SrAlZn2Si2 (P-3m1)

SrAlZn2Si2 was derived from SrMgZn2Si2 (P-3m1) by replacing Mg by Al.

PBEsol: plane-wave DFT, gave the structure
HSE06: hybrid DFT, relaxed for itself

Computing times, on virtual CPUs of a shared AMD EPYC server
Method | k-points | One run
PBEsol | 11×11×5 | 25 s on 1 CPU
r2SCAN | 11×11×5 | 33 s on 1 CPU
HSE06 | 9×9×4 | 30 s on 4 CPUs
One run is the wall time to compute the 6-atom cell from scratch, at fixed geometry with those k-points, plus any analysis of its bands, orbitals and charges, which differs between methods.

A machine-learned potential finds that this structure, once disturbed, distorts and gains at least 9 meV per atom. PBEsol: This metal's shear constants change too much with the k-mesh or smearing to give. The plasma energy is the unscreened one, from the bands' slopes on the Fermi surface, which was sampled on a fine grid of its own, and not on the k-mesh. It is not the plasmon's energy, which is shifted by transitions between bands. Among metals that have been measured, Drude fits to optical data mostly come within 10% of such values for simple and noble metals. They are up to about 40% lower for transition metals and their compounds, and lower still for strongly correlated ones. The mean over directions is a root mean square, and can be far from the value in any one direction: here the values in the basal plane and along c differ by a factor of up to 2.0. The product ρλ of resistivity and mean free path follows from the Fermi surface alone, which was sampled on a fine grid of its own, and not on the k-mesh. It assumes one mean free path λ for all electrons, and gives neither ρ nor λ by itself. The smaller it is, the less resistivity a thin film's or wire's surfaces add. As a guide to real films it is rough: among metals that have been measured, fits to resistivity against thickness match it for some, and are larger for most, at times tenfold. The mean over directions is a harmonic one, and can be far from the value in any one direction: here the values in the basal plane and along c differ by a factor of up to 2.7. HSE06 tends to make a metal's bands too wide and its moments too large, so a GGA is often nearer to measurement.

The crystal is trigonal (P-3m1). Its primitive cell in fractional coordinates:
a, b, c = 4.289, 4.289, 7.01 Å; α, β, γ = 90°, 90°, 120°
Al 0 0 0.5
Si 0.3333 0.6667 0.7105
Si 0.6667 0.3333 0.2895
Zn 0.3333 0.6667 0.3236
Zn 0.6667 0.3333 0.6764
Sr 0 0 0

Property | Method and value
Formation energy (eV/atom) | PBEsol gives −0.180, HSE06 gives −0.113
Volume per atom (Å³) | PBEsol gives 18.61, HSE06 gives 19.47
Drude plasma energy (mean over directions), in eV | PBEsol gives 6.35
Resistivity times mean free path, ρλ (mean over directions), in 10⁻¹⁶ Ω m² | PBEsol gives 13.0

It has no band gap in PBEsol. It has none in HSE06 either.

At 0 K, the machine-learned potential PET-OMat-S finds almost no stiffness against one strain.